Relaxed structures: ScVO4

In ScVO4, one V atom in 8 was replaced by La or Lu. All runs used one cell of 48 atoms, in which the atoms and the lattice relaxed.

La substituting for V in ScVO4 (I41/a), 1 in 8, spin-polarized, relaxed in r2SCAN:
{"group": "I-4", "cell": {"a": 6.994, "c": 21.39}, "sites": [["La", "2c", 0, 0.5, 0.25], ["O", "8g", 0.0303, 0.2131, 0.1656], ["O", "8g", 0.0309, 0.7066, 0.9199], ["O", "8g", 0.0326, 0.6974, 0.4188], ["O", "8g", 0.0349, 0.7905, 0.0421], ["O", "8g", 0.0445, 0.7912, 0.5409], ["O", "8g", 0.0566, 0.2923, 0.7905], ["O", "8g", 0.0705, 0.2224, 0.2989], ["O", "8g", 0.0721, 0.2274, 0.6606], ["Sc", "4e", 0, 0, 0.2444], ["Sc", "4f", 0, 0.5, 0.0009], ["Sc", "8g", 0.2324, 0.7537, 0.6231], ["V", "2a", 0, 0, 0], ["V", "2b", 0, 0, 0.5], ["V", "2d", 0, 0.5, 0.75], ["V", "8g", 0.2304, 0.2447, 0.1174]]}

La substituting for V in ScVO4 (I41/a), 1 in 8, spin-polarized, relaxed in PBEsol:
{"group": "I-4", "cell": {"a": 6.972, "c": 21.21}, "sites": [["La", "2c", 0, 0.5, 0.25], ["O", "8g", 0.0304, 0.2131, 0.1661], ["O", "8g", 0.0312, 0.7057, 0.9202], ["O", "8g", 0.0321, 0.6973, 0.419], ["O", "8g", 0.0356, 0.7901, 0.0426], ["O", "8g", 0.045, 0.7907, 0.5413], ["O", "8g", 0.0559, 0.2913, 0.7909], ["O", "8g", 0.0709, 0.2272, 0.6617], ["O", "8g", 0.0729, 0.2243, 0.299], ["Sc", "4e", 0, 0, 0.246], ["Sc", "4f", 0, 0.5, 0.0008], ["Sc", "8g", 0.234, 0.7529, 0.6232], ["V", "2a", 0, 0, 0], ["V", "2b", 0, 0, 0.5], ["V", "2d", 0, 0.5, 0.75], ["V", "8g", 0.2307, 0.2452, 0.1178]]}

La substituting for V in ScVO4 (I41/a), 1 in 8, spin-polarized, relaxed in r2SCAN+D3(BJ)-ATM:
{"group": "I-4", "cell": {"a": 6.98, "c": 21.308}, "sites": [["La", "2c", 0, 0.5, 0.25], ["O", "8g", 0.0306, 0.213, 0.1657], ["O", "8g", 0.0313, 0.7064, 0.92], ["O", "8g", 0.0326, 0.6978, 0.4189], ["O", "8g", 0.0356, 0.7904, 0.0422], ["O", "8g", 0.0443, 0.791, 0.5411], ["O", "8g", 0.0564, 0.2919, 0.7906], ["O", "8g", 0.0701, 0.2233, 0.2992], ["O", "8g", 0.0711, 0.2272, 0.6611], ["Sc", "4e", 0, 0, 0.2448], ["Sc", "4f", 0, 0.5, 0.0008], ["Sc", "8g", 0.2333, 0.753, 0.623], ["V", "2a", 0, 0, 0], ["V", "2b", 0, 0, 0.5], ["V", "2d", 0, 0.5, 0.75], ["V", "8g", 0.2311, 0.245, 0.1177]]}

Lu substituting for V in ScVO4 (I41/a), 1 in 8, spin-polarized, relaxed in r2SCAN:
{"group": "I-4", "cell": {"a": 6.955, "c": 21.16}, "sites": [["Lu", "2c", 0, 0.5, 0.25], ["O", "8g", 0.0353, 0.6986, 0.4184], ["O", "8g", 0.0357, 0.2155, 0.1682], ["O", "8g", 0.0364, 0.7049, 0.9179], ["O", "8g", 0.0424, 0.7906, 0.0422], ["O", "8g", 0.0467, 0.7905, 0.5414], ["O", "8g", 0.0536, 0.2911, 0.7912], ["O", "8g", 0.06, 0.214, 0.6643], ["O", "8g", 0.0668, 0.246, 0.297], ["Sc", "4e", 0, 0, 0.2503], ["Sc", "4f", 0, 0.5, 0.0002], ["Sc", "8g", 0.2408, 0.7524, 0.6241], ["V", "2a", 0, 0, 0], ["V", "2b", 0, 0, 0.5], ["V", "2d", 0, 0.5, 0.75], ["V", "8g", 0.2384, 0.2486, 0.1212]]}

Lu substituting for V in ScVO4 (I41/a), 1 in 8, spin-polarized, relaxed in PBEsol:
{"group": "I-4", "cell": {"a": 6.931, "c": 21.03}, "sites": [["Lu", "2c", 0, 0.5, 0.25], ["O", "8g", 0.0348, 0.6987, 0.4188], ["O", "8g", 0.0355, 0.2148, 0.1685], ["O", "8g", 0.0357, 0.7048, 0.9182], ["O", "8g", 0.0422, 0.7898, 0.0425], ["O", "8g", 0.0467, 0.7898, 0.5418], ["O", "8g", 0.0538, 0.2901, 0.7914], ["O", "8g", 0.059, 0.2154, 0.6649], ["O", "8g", 0.0666, 0.2462, 0.2975], ["Sc", "4e", 0, 0, 0.2513], ["Sc", "4f", 0, 0.5, 0.0001], ["Sc", "8g", 0.2414, 0.7528, 0.6242], ["V", "2a", 0, 0, 0], ["V", "2b", 0, 0, 0.5], ["V", "2d", 0, 0.5, 0.75], ["V", "8g", 0.2383, 0.2486, 0.1212]]}

Lu substituting for V in ScVO4 (I41/a), 1 in 8, spin-polarized, relaxed in r2SCAN+D3(BJ)-ATM:
{"group": "I-4", "cell": {"a": 6.94, "c": 21.094}, "sites": [["Lu", "2c", 0, 0.5, 0.25], ["O", "8g", 0.0351, 0.6989, 0.4185], ["O", "8g", 0.0356, 0.2157, 0.1683], ["O", "8g", 0.0363, 0.705, 0.9181], ["O", "8g", 0.0423, 0.7903, 0.0423], ["O", "8g", 0.0464, 0.7902, 0.5415], ["O", "8g", 0.0535, 0.2907, 0.7913], ["O", "8g", 0.0595, 0.2144, 0.6645], ["O", "8g", 0.0662, 0.2462, 0.2972], ["Sc", "4e", 0, 0, 0.2504], ["Sc", "4f", 0, 0.5, 0.0002], ["Sc", "8g", 0.241, 0.7522, 0.6241], ["V", "2a", 0, 0, 0], ["V", "2b", 0, 0, 0.5], ["V", "2d", 0, 0.5, 0.75], ["V", "8g", 0.2385, 0.2487, 0.1213]]}
